Relaxed structures: Mg5HfAg4

Films of Mg5HfAg4 with (110) faces were cut to different thicknesses. Each has the bulk's composition, and bare surfaces. Indices refer to the conventional cell of the ordered crystal (P4/mmm). The in-plane lattice was held at the bulk's, and all atoms relaxed.

Mg5HfAg4 (P4/mmm), relaxed in PBEsol:
{"group": "P4/mmm", "cell": {"a": 3.152, "c": 18.5}, "sites": [["Ag", "2h", 0.5, 0.5, 0.0947], ["Ag", "2h", 0.5, 0.5, 0.2868], ["Hf", "1d", 0.5, 0.5, 0.5], ["Mg", "1a", 0, 0, 0], ["Mg", "2g", 0, 0, 0.1912], ["Mg", "2g", 0, 0, 0.3821]]}

The (110) surface of Mg5HfAg4 (P4/mmm), 4.5 Å film, relaxed in r2SCAN:
20
Lattice="18.5795 0 0 0 4.4912 0 0 0 15.2288" pbc="T T F"
Mg 0 2.246 6.15
Mg 3.358 2.246 6.364
Mg 15.222 2.246 6.364
Mg 7.005 2.246 6.509
Mg 11.574 2.246 6.509
Ag 1.58 0 6.642
Ag 5.13 0 6.641
Ag 13.449 0 6.641
Ag 17 0 6.642
Hf 9.29 0 6.723
Hf 9.29 2.246 8.506
Ag 1.58 2.246 8.586
Ag 5.13 2.246 8.587
Ag 13.449 2.246 8.587
Ag 17 2.246 8.586
Mg 7.005 0 8.72
Mg 11.574 0 8.72
Mg 3.358 0 8.864
Mg 15.222 0 8.864
Mg 0 0 9.079

The (110) surface of Mg5HfAg4 (P4/mmm), 4.5 Å film, relaxed in PBEsol:
20
Lattice="18.4996 0 0 0 4.4575 0 0 0 15.2288" pbc="T T F"
Mg 0 2.229 6.062
Mg 3.302 2.229 6.343
Mg 15.198 2.229 6.343
Mg 6.969 2.229 6.503
Mg 11.531 2.229 6.503
Ag 1.525 0 6.672
Ag 5.07 0 6.681
Hf 9.25 0 6.737
Ag 13.429 0 6.681
Ag 16.975 0 6.672
Ag 5.07 2.229 8.548
Hf 9.25 2.229 8.492
Ag 13.429 2.229 8.548
Ag 1.525 2.229 8.557
Ag 16.975 2.229 8.557
Mg 6.969 0 8.726
Mg 11.531 0 8.726
Mg 3.302 0 8.886
Mg 15.198 0 8.886
Mg 0 0 9.166

The (110) surface of Mg5HfAg4 (P4/mmm), 6.7 Å film, relaxed in r2SCAN:
30
Lattice="18.5795 0 0 0 4.4912 0 0 0 17.4576" pbc="T T F"
Mg 0 2.246 6.296
Mg 3.398 2.246 6.319
Mg 15.181 2.246 6.319
Ag 1.697 0 6.517
Ag 16.883 0 6.517
Ag 5.12 0 6.585
Ag 13.459 0 6.585
Mg 6.952 2.246 6.56
Mg 11.628 2.246 6.56
Hf 9.29 0 7.03
Mg 0 0 8.729
Mg 3.352 0 8.729
Mg 6.826 0 8.729
Mg 11.753 0 8.729
Mg 15.228 0 8.729
Ag 1.67 2.246 8.729
Ag 5.01 2.246 8.729
Hf 9.29 2.246 8.729
Ag 13.57 2.246 8.729
Ag 16.909 2.246 8.729
Hf 9.29 0 10.427
Ag 1.697 0 10.941
Ag 5.12 0 10.873
Ag 13.459 0 10.873
Ag 16.883 0 10.941
Mg 6.952 2.246 10.898
Mg 11.628 2.246 10.898
Mg 3.398 2.246 11.138
Mg 15.181 2.246 11.138
Mg 0 2.246 11.162

The (110) surface of Mg5HfAg4 (P4/mmm), 6.7 Å film, relaxed in PBEsol:
30
Lattice="18.4996 0 0 0 4.4575 0 0 0 17.4576" pbc="T T F"
Mg 0 2.229 6.293
Mg 3.382 2.229 6.312
Mg 15.117 2.229 6.312
Ag 1.684 0 6.534
Ag 16.816 0 6.534
Ag 5.08 0 6.601
Ag 13.42 0 6.601
Mg 6.924 2.229 6.563
Mg 11.575 2.229 6.563
Hf 9.25 0 7.078
Mg 0 0 8.729
Mg 3.332 0 8.729
Mg 6.78 0 8.729
Mg 11.719 0 8.729
Mg 15.168 0 8.729
Ag 1.661 2.229 8.729
Ag 4.98 2.229 8.729
Hf 9.25 2.229 8.729
Ag 13.52 2.229 8.729
Ag 16.838 2.229 8.729
Hf 9.25 0 10.379
Ag 1.684 0 10.924
Ag 5.08 0 10.857
Ag 13.42 0 10.857
Ag 16.816 0 10.924
Mg 6.924 2.229 10.895
Mg 11.575 2.229 10.895
Mg 3.382 2.229 11.145
Mg 15.117 2.229 11.145
Mg 0 2.229 11.164

The (110) surface of Mg5HfAg4 (P4/mmm), 8.9 Å film, relaxed in r2SCAN:
40
Lattice="18.5795 0 0 0 4.4912 0 0 0 19.6864" pbc="T T F"
Mg 0 2.246 6.304
Mg 3.504 2.246 6.364
Mg 15.075 2.246 6.364
Ag 1.743 0 6.532
Ag 16.836 0 6.532
Mg 7.057 2.246 6.544
Mg 11.523 2.246 6.544
Ag 5.284 0 6.593
Ag 13.296 0 6.593
Hf 9.29 0 6.792
Mg 0 0 8.704
Mg 3.461 0 8.711
Mg 7.004 0 8.749
Mg 11.575 0 8.749
Mg 15.118 0 8.711
Ag 1.713 2.246 8.686
Ag 5.206 2.246 8.735
Ag 13.374 2.246 8.735
Ag 16.867 2.246 8.686
Hf 9.29 2.246 8.784
Hf 9.29 0 10.902
Mg 7.004 2.246 10.938
Mg 11.575 2.246 10.938
Ag 1.713 0 11.001
Ag 5.206 0 10.952
Ag 13.374 0 10.952
Ag 16.867 0 11.001
Mg 0 2.246 10.983
Mg 3.461 2.246 10.975
Mg 15.118 2.246 10.975
Hf 9.29 2.246 12.895
Mg 7.057 0 13.143
Mg 11.523 0 13.143
Ag 5.284 2.246 13.093
Ag 13.296 2.246 13.093
Ag 1.743 2.246 13.154
Ag 16.836 2.246 13.154
Mg 3.504 0 13.322
Mg 15.075 0 13.322
Mg 0 0 13.382

The (110) surface of Mg5HfAg4 (P4/mmm), 8.9 Å film, relaxed in PBEsol:
40
Lattice="18.4996 0 0 0 4.4575 0 0 0 19.6864" pbc="T T F"
Mg 0 2.229 6.286
Mg 3.485 2.229 6.356
Mg 15.015 2.229 6.356
Ag 1.728 0 6.553
Ag 5.25 0 6.624
Ag 13.249 0 6.624
Ag 16.772 0 6.553
Mg 7.032 2.229 6.551
Mg 11.468 2.229 6.551
Hf 9.25 0 6.847
Mg 0 0 8.719
Mg 3.435 0 8.725
Mg 15.065 0 8.725
Ag 1.7 2.229 8.67
Ag 5.169 2.229 8.729
Ag 13.331 2.229 8.729
Ag 16.8 2.229 8.67
Mg 6.96 0 8.765
Mg 11.54 0 8.765
Hf 9.25 2.229 8.808
Hf 9.25 0 10.879
Mg 6.96 2.229 10.922
Mg 11.54 2.229 10.922
Ag 1.7 0 11.016
Ag 5.169 0 10.958
Ag 13.331 0 10.958
Ag 16.8 0 11.016
Mg 0 2.229 10.967
Mg 3.435 2.229 10.962
Mg 15.065 2.229 10.962
Hf 9.25 2.229 12.84
Mg 7.032 0 13.135
Mg 11.468 0 13.135
Ag 1.728 2.229 13.134
Ag 5.25 2.229 13.062
Ag 13.249 2.229 13.062
Ag 16.772 2.229 13.134
Mg 3.485 0 13.331
Mg 15.015 0 13.331
Mg 0 0 13.4
